Relaxed structures: TaSiC2

In TaSiC2, every Si atom was replaced by Ti, V or Ge. Each began in the structure of TaSiC2, and the atoms and the lattice relaxed within its symmetry.

TaTiC2 (R3m), relaxed in PBEsol:
{"group": "R3m", "cell": {"a": 3.355, "c": 16.394}, "sites": [["C", "3a", 0, 0, 0.5008], ["C", "3a", 0, 0, 0.9991], ["Ta", "3a", 0, 0, 0.1234], ["Ti", "3a", 0, 0, 0.6267]]}

TaTiC2 (R3m), relaxed in r2SCAN:
{"group": "R3m", "cell": {"a": 3.374, "c": 16.486}, "sites": [["C", "3a", 0, 0, 0.5004], ["C", "3a", 0, 0, 0.9994], ["Ta", "3a", 0, 0, 0.1234], ["Ti", "3a", 0, 0, 0.6268]]}

TaVC2 (R3m), relaxed in r2SCAN:
{"group": "R3m", "cell": {"a": 3.296, "c": 16.092}, "sites": [["C", "3a", 0, 0, 0.0069], ["C", "3a", 0, 0, 0.4936], ["Ta", "3a", 0, 0, 0.8773], ["V", "3a", 0, 0, 0.3723]]}

TaGeC2 (R3m), relaxed in r2SCAN:
{"group": "R3m", "cell": {"a": 3.279, "c": 17.011}, "sites": [["C", "3a", 0, 0, 0.0035], ["C", "3a", 0, 0, 0.4962], ["Ge", "3a", 0, 0, 0.3735], ["Ta", "3a", 0, 0, 0.8769]]}

TaVC2 (R3m), held on the lattice of TaSiC2, relaxed in PBEsol:
{"group": "R3m", "cell": {"a": 3.188, "c": 16.558}, "sites": [["C", "3a", 0, 0, 0.0058], ["C", "3a", 0, 0, 0.4912], ["Ta", "3a", 0, 0, 0.8793], ["V", "3a", 0, 0, 0.3736]]}

TaVC2 (R3m), held on the lattice of TaSiC2, relaxed in r2SCAN:
{"group": "R3m", "cell": {"a": 3.201, "c": 16.579}, "sites": [["C", "3a", 0, 0, 0.0054], ["C", "3a", 0, 0, 0.4918], ["Ta", "3a", 0, 0, 0.8789], ["V", "3a", 0, 0, 0.3738]]}
